Relaxed structures: Rb2GeS3

The amount of Br in Rb2GeS3 was varied, by putting it in place of one S atom (site 1 of 3) in cells of 36 and 12 atoms. In each cell the atoms and the lattice relaxed.

Rb2GeS3 (C2/m), relaxed in PBEsol (GPAW):
{"group": "C2/m", "cell": {"a": 13.441, "b": 6.831, "c": 9.621, "beta": 125.32}, "sites": [["Ge", "4i", 0.12, 0.5, 0.1846], ["Rb", "4i", 0.0829, 0, 0.3658], ["Rb", "4i", 0.1889, 0.5, 0.8137], ["S", "4g", 0, 0.2524, 0], ["S", "4i", 0.1151, 0.5, 0.4062], ["S", "4i", 0.2033, 0, 0.7754]]}

Rb2GeS3 (C2/m), relaxed in AM05 (SIESTA):
{"group": "C2/m", "cell": {"a": 13.685, "b": 6.883, "c": 9.791, "beta": 125.68}, "sites": [["Ge", "4i", 0.1199, 0.5, 0.1833], ["Rb", "4i", 0.0852, 0, 0.3694], ["Rb", "4i", 0.1856, 0.5, 0.8147], ["S", "4g", 0, 0.2522, 0], ["S", "4i", 0.1157, 0.5, 0.4033], ["S", "4i", 0.2046, 0, 0.7763]]}

Br substituting for S (site 1 of 3) in Rb2GeS3 (C2/m), 5.56% Br, spin-polarized, relaxed in PBEsol (GPAW):
36
Lattice="-5.6495 0 7.9739 7.8646 0 7.8706 -6.757 10.2366 0.0516" pbc="T T T"
S -4.028 6.802 1.824
Rb -0.934 0 2.854
S -0.722 3.374 3.203
Br 2.203 0 4.369
S -4.948 3.434 4.792
Rb 2.051 3.44 5.021
Rb -4.706 6.797 5.073
S -1.72 0 6.053
S -1.641 6.835 6.185
Rb 4.881 0 6.481
Ge -6.241 3.418 6.539
Rb -2.066 3.42 6.496
Rb -8.823 6.816 6.547
Ge 0.516 6.818 6.488
Ge 0.43 0 6.56
S 1.081 5.129 7.943
S 1.131 8.517 7.915
S -5.626 1.72 7.967
S 1.042 1.739 8.024
S -5.676 5.107 7.995
S -5.715 8.497 8.076
Rb -2.364 0 9.24
Ge 1.674 0 9.394
Ge -5.072 3.411 9.434
Rb 4.214 3.404 9.381
Rb -2.543 6.832 9.432
Ge 1.685 6.825 9.382
S 3.838 0 9.667
S -2.92 3.435 9.746
Rb 0.13 3.416 10.876
Rb -6.627 6.821 10.928
S 0.384 0 11.143
S 0.386 6.862 11.125
S -3.841 6.803 12.714
Rb 3.128 0 12.895
S -0.533 3.401 14.107

Br substituting for S (site 1 of 3) in Rb2GeS3 (C2/m), 5.56% Br, spin-polarized, relaxed in AM05 (SIESTA):
36
Lattice="-5.7715 0 8.0966 7.9777 0 7.9515 -6.8746 10.3113 0.0725" pbc="T T T"
S -4.116 6.845 1.85
Rb -0.942 0 2.929
S -0.723 3.4 3.221
Br 2.236 0 4.427
S -5.074 3.459 4.89
Rb 2.063 3.466 5.044
Rb -4.811 6.846 5.117
S -1.767 0 6.163
S -1.677 6.882 6.276
Rb 4.931 0 6.551
Rb -2.178 3.445 6.6
Ge 0.499 6.866 6.579
Ge 0.406 0 6.663
Ge -6.375 3.445 6.652
Rb -9.053 6.867 6.672
S 1.077 5.163 8.041
S 1.126 8.579 8.013
S -5.749 1.732 8.086
S 1.019 1.753 8.142
S -5.797 5.148 8.113
S -5.855 8.558 8.215
Rb -2.389 0 9.398
Ge 1.679 0 9.512
Rb 4.309 3.429 9.478
Ge 1.691 6.873 9.489
Ge -5.183 3.438 9.561
Rb -2.566 6.882 9.55
S 3.864 0 9.767
S -3.013 3.467 9.874
Rb 0.106 3.434 11.05
Rb -6.769 6.877 11.122
S 0.38 6.911 11.245
S 0.389 0 11.282
S -3.97 6.852 12.914
Rb 3.148 0 13.024
S -0.574 3.429 14.3

Br substituting for S (site 1 of 3) in Rb2GeS3 (C2/m), 16.7% Br, spin-polarized, relaxed in PBEsol (GPAW):
12
Lattice="0 -6.8218 0 6.8603 3.4109 -0.1458 1.014 3.4109 8.0372" pbc="T T T"
S 6.775 -1.733 -0.037
S 6.775 1.733 -0.037
Rb 3.237 0 1.308
Ge 0.558 -3.411 1.486
S 2.721 -3.411 1.739
Rb 5.819 3.411 2.871
S 6.136 0 3.102
Br 2.135 0 4.458
Rb 1.991 -3.411 5.032
S 4.987 3.411 6.118
Rb 4.804 0 6.569
Ge 7.155 3.411 6.558

Br substituting for S (site 1 of 3) in Rb2GeS3 (C2/m), 16.7% Br, spin-polarized, relaxed in AM05 (SIESTA):
12
Lattice="0 -6.8745 0 6.9891 3.4373 -0.1601 1.0181 3.4373 8.1232" pbc="T T T"
S 6.874 -1.746 -0.04
S 6.874 1.746 -0.04
Rb 3.354 0 1.343
Ge 0.565 -3.437 1.496
S 2.75 -3.437 1.722
Rb 5.94 3.437 2.92
S 6.277 0 3.123
Br 2.163 0 4.503
Rb 2.041 -3.437 5.035
S 5.066 3.437 6.191
Rb 4.852 0 6.617
Ge 7.258 3.437 6.627
